Relaxed structures: Y2Cu7Al

In Y2Cu7Al, one Cu atom in 28 (site 2 of 5) was replaced by Li, Fe or Ag. All runs used one cell of 40 atoms, in which the atoms and the lattice relaxed.

Y2Cu7Al (P-4m2), relaxed in r2SCAN (our DFT code):
{"group": "P-4m2", "cell": {"a": 3.811, "c": 10.955}, "sites": [["Al", "1d", 0, 0, 0.5], ["Cu", "1a", 0, 0, 0], ["Cu", "1b", 0.5, 0.5, 0], ["Cu", "1c", 0.5, 0.5, 0.5], ["Cu", "2g", 0, 0.5, 0.6452], ["Cu", "2g", 0, 0.5, 0.865], ["Y", "2g", 0, 0.5, 0.2433]]}

Y2Cu7Al (P-4m2), relaxed in PBEsol (our DFT code):
{"group": "P-4m2", "cell": {"a": 3.772, "c": 10.958}, "sites": [["Al", "1d", 0, 0, 0.5], ["Cu", "1a", 0, 0, 0], ["Cu", "1b", 0.5, 0.5, 0], ["Cu", "1c", 0.5, 0.5, 0.5], ["Cu", "2g", 0, 0.5, 0.6458], ["Cu", "2g", 0, 0.5, 0.8637], ["Y", "2g", 0, 0.5, 0.242]]}

Y2Cu7Al (P-4m2), relaxed in GAM (VASP):
{"group": "P-4m2", "cell": {"a": 3.828, "c": 11.612}, "sites": [["Al", "1d", 0, 0, 0.5], ["Cu", "1a", 0, 0, 0], ["Cu", "1b", 0.5, 0.5, 0], ["Cu", "1c", 0.5, 0.5, 0.5], ["Cu", "2g", 0, 0.5, 0.6445], ["Cu", "2g", 0, 0.5, 0.8576], ["Y", "2g", 0, 0.5, 0.2534]]}

Y2Cu7Al (P-4m2), relaxed in r2SCAN+rVV10 (our DFT code):
{"group": "P-4m2", "cell": {"a": 3.793, "c": 10.929}, "sites": [["Al", "1d", 0, 0, 0.5], ["Cu", "1a", 0, 0, 0], ["Cu", "1b", 0.5, 0.5, 0], ["Cu", "1c", 0.5, 0.5, 0.5], ["Cu", "2g", 0, 0.5, 0.6455], ["Cu", "2g", 0, 0.5, 0.865], ["Y", "2g", 0, 0.5, 0.2431]]}

Li substituting for Cu (site 2 of 5) in Y2Cu7Al (P-4m2), 1 in 28, relaxed in r2SCAN (our DFT code):
{"group": "I-4m2", "cell": {"a": 7.634, "c": 21.936}, "sites": [["Al", "8h", 0.2489, 0.2511, 0.25], ["Cu", "2b", 0, 0, 0.5], ["Cu", "2c", 0, 0.5, 0.25], ["Cu", "2d", 0, 0.5, 0.75], ["Cu", "4e", 0, 0, 0.2493], ["Cu", "4f", 0, 0.5, 0.5019], ["Cu", "8g", 0.2461, 0.2461, 0.5], ["Cu", "8i", 0, 0.2487, 0.6783], ["Cu", "8i", 0, 0.2496, 0.5686], ["Cu", "8i", 0, 0.2504, 0.1771], ["Cu", "8i", 0, 0.2564, 0.0672], ["Li", "2a", 0, 0, 0], ["Y", "8i", 0, 0.2481, 0.3778], ["Y", "8i", 0, 0.2517, 0.8763]]}

Li substituting for Cu (site 2 of 5) in Y2Cu7Al (P-4m2), 1 in 28, relaxed in PBEsol (our DFT code):
{"group": "I-4m2", "cell": {"a": 7.545, "c": 21.99}, "sites": [["Al", "8h", 0.2489, 0.2511, 0.25], ["Cu", "2b", 0, 0, 0.5], ["Cu", "2c", 0, 0.5, 0.25], ["Cu", "2d", 0, 0.5, 0.75], ["Cu", "4e", 0, 0, 0.2491], ["Cu", "4f", 0, 0.5, 0.5017], ["Cu", "8g", 0.246, 0.246, 0.5], ["Cu", "8i", 0, 0.2482, 0.6779], ["Cu", "8i", 0, 0.2497, 0.5693], ["Cu", "8i", 0, 0.2505, 0.1767], ["Cu", "8i", 0, 0.255, 0.0679], ["Li", "2a", 0, 0, 0], ["Y", "8i", 0, 0.2486, 0.3786], ["Y", "8i", 0, 0.2518, 0.8768]]}

Li substituting for Cu (site 2 of 5) in Y2Cu7Al (P-4m2), 1 in 28, relaxed in GAM (VASP):
{"group": "I-4m2", "cell": {"a": 7.647, "c": 23.364}, "sites": [["Al", "8h", 0.2475, 0.2525, 0.25], ["Cu", "2b", 0, 0, 0.5], ["Cu", "2c", 0, 0.5, 0.25], ["Cu", "2d", 0, 0.5, 0.75], ["Cu", "4e", 0, 0, 0.2464], ["Cu", "4f", 0, 0.5, 0.0033], ["Cu", "8g", 0.2469, 0.2469, 0.5], ["Cu", "8i", 0, 0.2377, 0.0709], ["Cu", "8i", 0, 0.2382, 0.6788], ["Cu", "8i", 0, 0.2582, 0.1768], ["Cu", "8i", 0, 0.2595, 0.5717], ["Li", "2a", 0, 0, 0], ["Y", "8i", 0, 0.2502, 0.3774], ["Y", "8i", 0, 0.253, 0.8675]]}

Li substituting for Cu (site 2 of 5) in Y2Cu7Al (P-4m2), 1 in 28, relaxed in r2SCAN+rVV10 (our DFT code):
{"group": "I-4m2", "cell": {"a": 7.596, "c": 21.893}, "sites": [["Al", "8h", 0.2489, 0.2511, 0.25], ["Cu", "2b", 0, 0, 0.5], ["Cu", "2c", 0, 0.5, 0.25], ["Cu", "2d", 0, 0.5, 0.75], ["Cu", "4e", 0, 0, 0.2493], ["Cu", "4f", 0, 0.5, 0.5019], ["Cu", "8g", 0.2461, 0.2461, 0.5], ["Cu", "8i", 0, 0.2486, 0.6781], ["Cu", "8i", 0, 0.2496, 0.5687], ["Cu", "8i", 0, 0.2504, 0.1769], ["Cu", "8i", 0, 0.2558, 0.0672], ["Li", "2a", 0, 0, 0], ["Y", "8i", 0, 0.2482, 0.378], ["Y", "8i", 0, 0.2516, 0.8765]]}

Fe substituting for Cu (site 2 of 5) in Y2Cu7Al (P-4m2), 1 in 28, spin-polarized, relaxed in r2SCAN (our DFT code):
{"group": "I-4m2", "cell": {"a": 7.616, "c": 21.973}, "sites": [["Al", "8h", 0.2491, 0.2509, 0.75], ["Cu", "2b", 0, 0, 0.5], ["Cu", "2c", 0, 0.5, 0.25], ["Cu", "2d", 0, 0.5, 0.75], ["Cu", "4e", 0, 0, 0.2502], ["Cu", "4f", 0, 0.5, 0.0008], ["Cu", "8g", 0.2485, 0.2485, 0], ["Cu", "8i", 0, 0.2496, 0.6772], ["Cu", "8i", 0, 0.2504, 0.0687], ["Cu", "8i", 0, 0.251, 0.5672], ["Cu", "8i", 0, 0.251, 0.1782], ["Fe", "2a", 0, 0, 0], ["Y", "8i", 0, 0.2493, 0.3788], ["Y", "8i", 0, 0.2495, 0.8778]]}

Fe substituting for Cu (site 2 of 5) in Y2Cu7Al (P-4m2), 1 in 28, spin-polarized, relaxed in PBEsol (our DFT code):
{"group": "I-4m2", "cell": {"a": 7.525, "c": 21.986}, "sites": [["Al", "8h", 0.2495, 0.2505, 0.75], ["Cu", "2b", 0, 0, 0.5], ["Cu", "2c", 0, 0.5, 0.25], ["Cu", "2d", 0, 0.5, 0.75], ["Cu", "4e", 0, 0, 0.25], ["Cu", "4f", 0, 0.5, 0.0009], ["Cu", "8g", 0.248, 0.248, 0], ["Cu", "8i", 0, 0.2488, 0.0689], ["Cu", "8i", 0, 0.2494, 0.6768], ["Cu", "8i", 0, 0.2511, 0.1775], ["Cu", "8i", 0, 0.2511, 0.5679], ["Fe", "2a", 0, 0, 0], ["Y", "8i", 0, 0.249, 0.8787], ["Y", "8i", 0, 0.2497, 0.3796]]}

Fe substituting for Cu (site 2 of 5) in Y2Cu7Al (P-4m2), 1 in 28, spin-polarized, relaxed in GAM (VASP) (doubtful):
{"group": "I-4m2", "cell": {"a": 7.651, "c": 23.067}, "sites": [["Al", "8h", 0.2491, 0.2509, 0.75], ["Cu", "2b", 0, 0, 0.5], ["Cu", "2c", 0, 0.5, 0.25], ["Cu", "2d", 0, 0.5, 0.75], ["Cu", "4e", 0, 0, 0.251], ["Cu", "4f", 0, 0.5, 0.001], ["Cu", "8g", 0.2467, 0.2467, 0], ["Cu", "8i", 0, 0.2484, 0.0708], ["Cu", "8i", 0, 0.2489, 0.1778], ["Cu", "8i", 0, 0.2494, 0.5701], ["Cu", "8i", 0, 0.2527, 0.6768], ["Fe", "2a", 0, 0, 0], ["Y", "8i", 0, 0.2475, 0.8763], ["Y", "8i", 0, 0.2506, 0.3742]]}

Fe substituting for Cu (site 2 of 5) in Y2Cu7Al (P-4m2), 1 in 28, spin-polarized, relaxed in r2SCAN+rVV10 (our DFT code):
{"group": "I-4m2", "cell": {"a": 7.579, "c": 21.924}, "sites": [["Al", "8h", 0.2492, 0.2508, 0.75], ["Cu", "2b", 0, 0, 0.5], ["Cu", "2c", 0, 0.5, 0.25], ["Cu", "2d", 0, 0.5, 0.75], ["Cu", "4e", 0, 0, 0.2501], ["Cu", "4f", 0, 0.5, 0.0007], ["Cu", "8g", 0.2487, 0.2487, 0], ["Cu", "8i", 0, 0.2496, 0.677], ["Cu", "8i", 0, 0.2505, 0.0687], ["Cu", "8i", 0, 0.251, 0.5673], ["Cu", "8i", 0, 0.2511, 0.178], ["Fe", "2a", 0, 0, 0], ["Y", "8i", 0, 0.2492, 0.3789], ["Y", "8i", 0, 0.2495, 0.8779]]}

Ag substituting for Cu (site 2 of 5) in Y2Cu7Al (P-4m2), 1 in 28, relaxed in r2SCAN (our DFT code):
{"group": "I-4m2", "cell": {"a": 7.625, "c": 22.096}, "sites": [["Ag", "2a", 0, 0, 0], ["Al", "8h", 0.2496, 0.2504, 0.75], ["Cu", "2b", 0, 0, 0.5], ["Cu", "2c", 0, 0.5, 0.25], ["Cu", "2d", 0, 0.5, 0.75], ["Cu", "4e", 0, 0, 0.2503], ["Cu", "4f", 0, 0.5, 0.5024], ["Cu", "8g", 0.2458, 0.2458, 0.5], ["Cu", "8i", 0, 0.2488, 0.5688], ["Cu", "8i", 0, 0.2493, 0.1781], ["Cu", "8i", 0, 0.2519, 0.678], ["Cu", "8i", 0, 0.2644, 0.0694], ["Y", "8i", 0, 0.2474, 0.376], ["Y", "8i", 0, 0.2499, 0.8773]]}

Ag substituting for Cu (site 2 of 5) in Y2Cu7Al (P-4m2), 1 in 28, relaxed in PBEsol (our DFT code):
{"group": "I-4m2", "cell": {"a": 7.537, "c": 22.136}, "sites": [["Ag", "2a", 0, 0, 0], ["Al", "8h", 0.2496, 0.2504, 0.75], ["Cu", "2b", 0, 0, 0.5], ["Cu", "2c", 0, 0.5, 0.25], ["Cu", "2d", 0, 0.5, 0.75], ["Cu", "4e", 0, 0, 0.2505], ["Cu", "4f", 0, 0.5, 0.5024], ["Cu", "8g", 0.2457, 0.2457, 0.5], ["Cu", "8i", 0, 0.2485, 0.5695], ["Cu", "8i", 0, 0.2489, 0.1778], ["Cu", "8i", 0, 0.2524, 0.6776], ["Cu", "8i", 0, 0.2643, 0.07], ["Y", "8i", 0, 0.2474, 0.3764], ["Y", "8i", 0, 0.2495, 0.8782]]}

Ag substituting for Cu (site 2 of 5) in Y2Cu7Al (P-4m2), 1 in 28, relaxed in GAM (VASP):
{"group": "I-4m2", "cell": {"a": 7.648, "c": 23.496}, "sites": [["Ag", "2a", 0, 0, 0], ["Al", "8h", 0.2493, 0.2507, 0.75], ["Cu", "2b", 0, 0, 0.5], ["Cu", "2c", 0, 0.5, 0.25], ["Cu", "2d", 0, 0.5, 0.75], ["Cu", "4e", 0, 0, 0.2516], ["Cu", "4f", 0, 0.5, 0.5072], ["Cu", "8g", 0.2422, 0.2422, 0.5], ["Cu", "8i", 0, 0.2387, 0.5735], ["Cu", "8i", 0, 0.2441, 0.1781], ["Cu", "8i", 0, 0.2584, 0.6783], ["Cu", "8i", 0, 0.2744, 0.0715], ["Y", "8i", 0, 0.2478, 0.3677], ["Y", "8i", 0, 0.2488, 0.8755]]}

Ag substituting for Cu (site 2 of 5) in Y2Cu7Al (P-4m2), 1 in 28, relaxed in r2SCAN+rVV10 (our DFT code):
{"group": "I-4m2", "cell": {"a": 7.587, "c": 22.052}, "sites": [["Ag", "2a", 0, 0, 0], ["Al", "8h", 0.2497, 0.2504, 0.75], ["Cu", "2b", 0, 0, 0.5], ["Cu", "2c", 0, 0.5, 0.25], ["Cu", "2d", 0, 0.5, 0.75], ["Cu", "4e", 0, 0, 0.2503], ["Cu", "4f", 0, 0.5, 0.5024], ["Cu", "8g", 0.2458, 0.2458, 0.5], ["Cu", "8i", 0, 0.2488, 0.5688], ["Cu", "8i", 0, 0.2493, 0.178], ["Cu", "8i", 0, 0.2521, 0.6778], ["Cu", "8i", 0, 0.2645, 0.0694], ["Y", "8i", 0, 0.2474, 0.3762], ["Y", "8i", 0, 0.2498, 0.8776]]}
